Hexagonal RbAu4Ga6 from first principles

RbAu4Ga6 was built from RbAu4In6 (P-6m2) by replacing In by Ga.

Method
We optimised the atoms and lattice with plane-wave r2SCAN in VASP, keeping the symmetry. For comparison we relaxed it with the machine-learned potential PET-OMat-S.

Computing times, on virtual CPUs of a shared Intel Xeon server
Method | k-points | One run
r2SCAN (VASP) | 5×5×7 | 3.1 min on 2 CPUs
PET-OMat-S | n/a | under 1 s on 1 CPU
One run is the wall time to compute the 11-atom cell from scratch, at fixed geometry with those k-points, plus any analysis of its bands, orbitals and charges, which differs between methods.

The density of states is a broadened average over interpolated bands, and can be 20% or more from the value at the Fermi level itself.

Structure
The crystal is hexagonal (P-6m2). Its primitive cell in POSCAR format:
RbAu4Ga6
1.0
7.6771 0 0
-3.8386 6.6486 0
0 0 4.208
Rb Ga Au
1 6 4
Direct
0 0 0
0.5346 0.4654 0
0.2012 0.7988 0.5
0.5346 0.0693 0
0.2012 0.4024 0.5
0.9307 0.4654 0
0.5976 0.7988 0.5
0.7962 0.2038 0.5
0.3333 0.6667 0
0.7962 0.5924 0.5
0.4076 0.2038 0.5

Stability
At 0 K, PET-OMat-S finds no imaginary vibration in a supercell of 22 atoms.

Properties
Property | r2SCAN | PET-OMat-S
Formation energy (eV/atom) | −0.241 | −0.262
Volume per atom (Å³) | 19.53 | 20.41
Bulk modulus (GPa) | n/a | 61
Density of states within 0.4 eV of E_F (states/eV per atom) | 0.29 | n/a

It has no band gap in r2SCAN.